Relaxed structures: Cd2Zn2S3Te

In Cd2Zn2S3Te, one Te atom in 4 was replaced by Cl or Sb. All runs used one cell of 32 atoms, in which the atoms and the lattice relaxed.

Cd2Zn2S3Te (P3m1), relaxed in PBE (VASP):
{"group": "P3m1", "cell": {"a": 4.119, "c": 13.784}, "sites": [["Cd", "1a", 0, 0, 0.5172], ["Cd", "1b", "1/3", "2/3", 0.2664], ["S", "1a", 0, 0, 0.7034], ["S", "1b", "1/3", "2/3", 0.45], ["S", "1c", "2/3", "1/3", 0.9241], ["Te", "1a", 0, 0, 0.1649], ["Zn", "1a", 0, 0, 0.9714], ["Zn", "1c", "2/3", "1/3", 0.7527]]}

Cd2Zn2S3Te (P3m1), relaxed in PBEsol (SIESTA):
{"group": "P3m1", "cell": {"a": 4.025, "c": 13.525}, "sites": [["Cd", "1a", 0, 0, 0.5186], ["Cd", "1b", "1/3", "2/3", 0.2683], ["S", "1a", 0, 0, 0.7046], ["S", "1b", "1/3", "2/3", 0.4511], ["S", "1c", "2/3", "1/3", 0.9235], ["Te", "1a", 0, 0, 0.1638], ["Zn", "1a", 0, 0, 0.9689], ["Zn", "1c", "2/3", "1/3", 0.7511]]}

Cl substituting for Te in Cd2Zn2S3Te (P3m1), 1 in 4, relaxed in PBE (VASP):
{"group": "P3m1", "cell": {"a": 8.156, "c": 13.902}, "sites": [["Cd", "1a", 0, 0, 0.5212], ["Cd", "1c", "2/3", "1/3", 0.2746], ["Cd", "3d", 0.0044, 0.5022, 0.519], ["Cd", "3d", 0.1624, 0.3248, 0.2646], ["Cl", "1a", 0, 0, 0.1453], ["S", "1a", 0, 0, 0.7052], ["S", "1b", "1/3", "2/3", 0.9252], ["S", "1c", "2/3", "1/3", 0.4542], ["S", "3d", 0.0003, 0.5002, 0.7044], ["S", "3d", 0.1649, 0.3298, 0.4475], ["S", "3d", 0.333, 0.1665, 0.9254], ["Te", "3d", 0.5021, 0.0042, 0.1653], ["Zn", "1a", 0, 0, 0.966], ["Zn", "1b", "1/3", "2/3", 0.7539], ["Zn", "3d", 0.0004, 0.5002, 0.9715], ["Zn", "3d", 0.3342, 0.1671, 0.7537]]}

Cl substituting for Te in Cd2Zn2S3Te (P3m1), 1 in 4, relaxed in PBEsol (SIESTA) (doubtful: this method may have relaxed the cell to another structure than the given one):
{"group": "P3m1", "cell": {"a": 7.801, "c": 13.922}, "sites": [["Cd", "1a", 0, 0, 0.5304], ["Cd", "1c", "2/3", "1/3", 0.2756], ["Cd", "3d", 0.0057, 0.5028, 0.5213], ["Cd", "3d", 0.1238, 0.2475, 0.27], ["Cl", "1a", 0, 0, 0.1021], ["S", "1a", 0, 0, 0.7114], ["S", "1b", "1/3", "2/3", 0.9275], ["S", "1c", "2/3", "1/3", 0.4517], ["S", "3d", 0.0032, 0.5016, 0.7022], ["S", "3d", 0.1641, 0.3282, 0.4505], ["S", "3d", 0.3439, 0.172, 0.9197], ["Te", "3d", 0.0183, 0.5092, 0.1724], ["Zn", "1a", 0, 0, 0.9412], ["Zn", "1b", "1/3", "2/3", 0.7585], ["Zn", "3d", 0.3424, 0.1712, 0.7526], ["Zn", "3d", 0.5006, 0.0012, 0.9783]]}

Sb substituting for Te in Cd2Zn2S3Te (P3m1), 1 in 4, spin-polarized, relaxed in PBE (VASP):
{"group": "P3m1", "cell": {"a": 8.169, "c": 13.919}, "sites": [["Cd", "1a", 0, 0, 0.5196], ["Cd", "1c", "2/3", "1/3", 0.2621], ["Cd", "3d", 0.1607, 0.3213, 0.2706], ["Cd", "3d", 0.5015, 0.003, 0.5184], ["S", "1a", 0, 0, 0.7037], ["S", "1b", "1/3", "2/3", 0.9227], ["S", "1c", "2/3", "1/3", 0.4456], ["S", "3d", 0.167, 0.3341, 0.4516], ["S", "3d", 0.3346, 0.1673, 0.9226], ["S", "3d", 0.5002, 0.0003, 0.7026], ["Sb", "1a", 0, 0, 0.1612], ["Te", "3d", 0.0067, 0.5034, 0.1642], ["Zn", "1a", 0, 0, 0.9726], ["Zn", "1b", "1/3", "2/3", 0.7525], ["Zn", "3d", 0.3339, 0.167, 0.7528], ["Zn", "3d", 0.5006, 0.0011, 0.9705]]}

Sb substituting for Te in Cd2Zn2S3Te (P3m1), 1 in 4, spin-polarized, relaxed in PBEsol (SIESTA):
{"group": "P3m1", "cell": {"a": 7.979, "c": 13.666}, "sites": [["Cd", "1a", 0, 0, 0.5207], ["Cd", "1c", "2/3", "1/3", 0.265], ["Cd", "3d", 0.1603, 0.3206, 0.2718], ["Cd", "3d", 0.5012, 0.0025, 0.5199], ["S", "1a", 0, 0, 0.7046], ["S", "1b", "1/3", "2/3", 0.9227], ["S", "1c", "2/3", "1/3", 0.447], ["S", "3d", 0.1671, 0.3341, 0.4522], ["S", "3d", 0.3345, 0.1672, 0.9218], ["S", "3d", 0.5, 0.0001, 0.7036], ["Sb", "1a", 0, 0, 0.159], ["Te", "3d", 0.0062, 0.5031, 0.1635], ["Zn", "1a", 0, 0, 0.9692], ["Zn", "1b", "1/3", "2/3", 0.7516], ["Zn", "3d", 0.334, 0.167, 0.7515], ["Zn", "3d", 0.5005, 0.001, 0.969]]}
